CI2OS (P21/c)

CI2OS was modelled from CCl2OS (P21/c) by replacing Cl by I.

Structure relaxed by rVV10 in our DFT code. Also run on that structure: the hybrid DD-r2SCANH+SOC (our DFT code). Relaxed separately: the hybrid HSE06+D3(BJ) (our DFT code).

Computing times, on virtual CPUs of a shared AMD EPYC server
Method | k-points | One run
rVV10 (our DFT code) | 4×2×3 | 39 s on 2 CPUs
r2SCAN+D3(BJ) (our DFT code) | 4×2×3 | 44 s on 2 CPUs
rMS-RPBEl (VASP) | 4×2×3 | not given
DD-r2SCANH+SOC (our DFT code) | 2×1×2 | 92 s on 6 CPUs
HSE06+D3(BJ) (our DFT code) | 3×2×3 | 74 s on 4 CPUs
One run is the wall time to compute the 20-atom cell from scratch, at fixed geometry with those k-points, plus any analysis of its bands, orbitals and charges, which differs between methods. One run of DD-r2SCANH+SOC (our DFT code) leaves out the run for its permittivity. Semilocal runs correct the energies, forces and stresses of HSE06+D3(BJ) (our DFT code) for a coarse k-mesh, and a single run's time leaves them out.

The formation energy's elemental references include diamond-cubic C, the I2 molecule and the S8 molecule. HSE06+D3(BJ) (our DFT code): In tests on layered crystals, this functional made a layer's own lattice about 1% too small, and put the layers about 3% too close. DD-r2SCANH is a dielectric-dependent global hybrid on r2SCAN, whose share of exact exchange is 1/ε∞. By the cell's electronic permittivity in r2SCAN, 1/ε∞ is 18.1%. The HSE06+D3(BJ) k-mesh is coarse, which can put its gap about 0.05 eV off.

The crystal is monoclinic (P21/c). Its primitive cell in extended XYZ format, in Å:
20
Lattice="6.2267 0 0.2536 0 11.0222 0 -0.9605 0 8.1701" pbc="T T T"
C -0.739 9.095 6.463
C 5.525 3.584 6.046
C 6.005 1.927 1.961
C -0.259 7.438 2.378
O 5.286 7.922 6.678
O -0.5 2.411 5.831
O -0.02 3.1 1.746
O 5.766 8.611 2.593
S 0.397 10.146 7.214
S 4.389 4.635 5.295
S 4.869 0.876 1.21
S 0.877 6.387 3.129
I 2.831 8.451 0.221
I 2.916 2.94 4.117
I 2.435 2.571 8.202
I 2.35 8.082 4.306
I 4.083 10.523 5.532
I 0.703 5.012 6.976
I 1.184 0.499 2.891
I 4.563 6.01 1.447

Property | rVV10 | HSE06+D3(BJ) | DD-r2SCANH+SOC
Band gap (eV) | 1.57 | 2.90 | 2.89
Formation energy (eV/atom) | −0.446 | −0.367 | n/a
Volume per atom (Å³) | 28.17 | 27.48 | n/a
Bulk modulus (GPa) | 10 | 9 | n/a

In rVV10 the gap is indirect; the valence edge is mainly I p; the conduction edge is mainly I p and S p. Local-orbital vdW-DF2 in the program SIESTA disagrees on the volume per atom, giving 30.23 Å³. The machine-learned potential SevenNet-l3i5+D3(BJ) has no result, as its cell changes shape by over a third as it relaxes.

At 0 K, rVV10 finds no imaginary vibration at the zone centre.